InGaS2Te (Cc)

This crystal was modelled from Ga2S2Te (I41md) by replacing 50% of the Ga by In in an ordered pattern.

We optimised the atoms and lattice with plane-wave r2SCAN in our DFT code, keeping the symmetry. We then ran the hybrid HSE06 (our DFT code) on the result. For comparison we relaxed it with PBEsol (our DFT code).

Computing times, on virtual CPUs of a shared AMD EPYC server
Method | k-points | One run
r2SCAN (our DFT code) | 5×5×5 | 3 min on 1 CPU
PBEsol (our DFT code) | 5×5×5 | 1.8 min on 1 CPU
r2SCAN+D3(BJ) (our DFT code) | 5×5×5 | 89 s on 1 CPU
DD-RSH-CAM (VASP) | 3×3×3 | not given
HSE06 (our DFT code) | 3×3×3 | 68 s on 2 CPUs
One run is the wall time to compute the 10-atom cell from scratch, at fixed geometry with those k-points, plus any analysis of its bands, orbitals and charges, which differs between methods. One run of DD-RSH-CAM (VASP) leaves out the run for its permittivity.

Spin-orbit coupling is left out of the properties listed below, though the crystal holds Te. The formation energy's elemental references include the S8 molecule.

Property | r2SCAN | HSE06 | PBEsol
Band gap (eV) | 2.12 | 2.58 | 1.60
Formation energy (eV/atom) | −0.686 | n/a | −0.517
Volume per atom (Å³) | 29.13 | n/a | 28.13
Mean static permittivity | 8.5 | n/a | 9.8
Bulk modulus (GPa) | n/a | n/a | 21
Harmonic-mean electron mass (m_e) | 0.269 | n/a | 0.220

At 0 K, r2SCAN finds no imaginary vibration at the zone centre.

The crystal is monoclinic (Cc). Its primitive cell in POSCAR format:
InGaS2Te
1.0
-3.5599 3.8128 5.3142
3.8128 -3.5599 5.3142
3.5953 3.5953 -5.138
S In Ga Te
4 2 2 2
Direct
0.4852 0.2203 0.2426
0.9565 0.1971 0.2217
0.9471 0.2065 0.7217
0.9703 0.7352 0.7426
0.2319 0.9861 0.2207
0.7361 0.4819 0.7207
0.7455 0.0353 0.278
0.7853 0.9955 0.778
0.5947 0.6242 0.0371
0.3742 0.8447 0.5371

In has 3 S at 2.49 to 2.56 and 1 Te at 2.72 Å; Ga has 3 S at 2.30 to 2.35 and 1 Te at 2.58 Å.